Relaxed structures: Nb3Pt

In Nb3Pt, one Pt atom in 8 was replaced by Mo or W. All runs used one cell of 32 atoms, in which the atoms and the lattice relaxed.

Mo substituting for Pt in Nb3Pt (Pm-3n), 1 in 8, relaxed in r2SCAN:
{"group": "Im-3", "cell": {"a": 10.354}, "sites": [["Mo", "2a", 0, 0, 0], ["Nb", "24g", 0, 0.125, 0.2485], ["Nb", "24g", 0, 0.3755, 0.2515], ["Pt", "6b", 0, 0, 0.5], ["Pt", "8c", 0.25, 0.25, 0.25]]}

Mo substituting for Pt in Nb3Pt (Pm-3n), 1 in 8, relaxed in PBEsol:
{"group": "Im-3", "cell": {"a": 10.275}, "sites": [["Mo", "2a", 0, 0, 0], ["Nb", "24g", 0, 0.1249, 0.2489], ["Nb", "24g", 0, 0.3754, 0.2513], ["Pt", "6b", 0, 0, 0.5], ["Pt", "8c", 0.25, 0.25, 0.25]]}

Mo substituting for Pt in Nb3Pt (Pm-3n), 1 in 8, relaxed in r2SCAN+SOC:
{"group": "Im-3", "cell": {"a": 10.351}, "sites": [["Mo", "2a", 0, 0, 0], ["Nb", "24g", 0, 0.125, 0.2487], ["Nb", "24g", 0, 0.3755, 0.2514], ["Pt", "6b", 0, 0, 0.5], ["Pt", "8c", 0.25, 0.25, 0.25]]}

Mo substituting for Pt in Nb3Pt (Pm-3n), 1 in 8, relaxed in HSE06:
{"group": "Im-3", "cell": {"a": 10.316}, "sites": [["Mo", "2a", 0, 0, 0], ["Nb", "24g", 0, 0.1253, 0.248], ["Nb", "24g", 0, 0.3755, 0.2517], ["Pt", "6b", 0, 0, 0.5], ["Pt", "8c", 0.25, 0.25, 0.25]]}

Mo substituting for Pt in Nb3Pt (Pm-3n), 1 in 8, relaxed in HSE12s:
{"group": "Im-3", "cell": {"a": 10.307}, "sites": [["Mo", "2a", 0, 0, 0], ["Nb", "24g", 0, 0.1253, 0.2478], ["Nb", "24g", 0, 0.3757, 0.2517], ["Pt", "6b", 0, 0, 0.5], ["Pt", "8c", 0.25, 0.25, 0.25]]}

W substituting for Pt in Nb3Pt (Pm-3n), 1 in 8, relaxed in r2SCAN:
{"group": "Im-3", "cell": {"a": 10.355}, "sites": [["Nb", "24g", 0, 0.1251, 0.2482], ["Nb", "24g", 0, 0.3756, 0.2516], ["Pt", "6b", 0, 0, 0.5], ["Pt", "8c", 0.25, 0.25, 0.25], ["W", "2a", 0, 0, 0]]}

W substituting for Pt in Nb3Pt (Pm-3n), 1 in 8, relaxed in PBEsol:
{"group": "Im-3", "cell": {"a": 10.277}, "sites": [["Nb", "24g", 0, 0.125, 0.2487], ["Nb", "24g", 0, 0.3755, 0.2514], ["Pt", "6b", 0, 0, 0.5], ["Pt", "8c", 0.25, 0.25, 0.25], ["W", "2a", 0, 0, 0]]}

W substituting for Pt in Nb3Pt (Pm-3n), 1 in 8, relaxed in r2SCAN+SOC:
{"group": "Im-3", "cell": {"a": 10.352}, "sites": [["Nb", "24g", 0, 0.1251, 0.2483], ["Nb", "24g", 0, 0.3756, 0.2515], ["Pt", "6b", 0, 0, 0.5], ["Pt", "8c", 0.25, 0.25, 0.25], ["W", "2a", 0, 0, 0]]}

W substituting for Pt in Nb3Pt (Pm-3n), 1 in 8, relaxed in HSE06:
{"group": "Im-3", "cell": {"a": 10.318}, "sites": [["Nb", "24g", 0, 0.1255, 0.2477], ["Nb", "24g", 0, 0.3757, 0.2518], ["Pt", "6b", 0, 0, 0.5], ["Pt", "8c", 0.25, 0.25, 0.25], ["W", "2a", 0, 0, 0]]}

W substituting for Pt in Nb3Pt (Pm-3n), 1 in 8, relaxed in HSE12s:
{"group": "Im-3", "cell": {"a": 10.31}, "sites": [["Nb", "24g", 0, 0.1255, 0.2477], ["Nb", "24g", 0, 0.3759, 0.2518], ["Pt", "6b", 0, 0, 0.5], ["Pt", "8c", 0.25, 0.25, 0.25], ["W", "2a", 0, 0, 0]]}
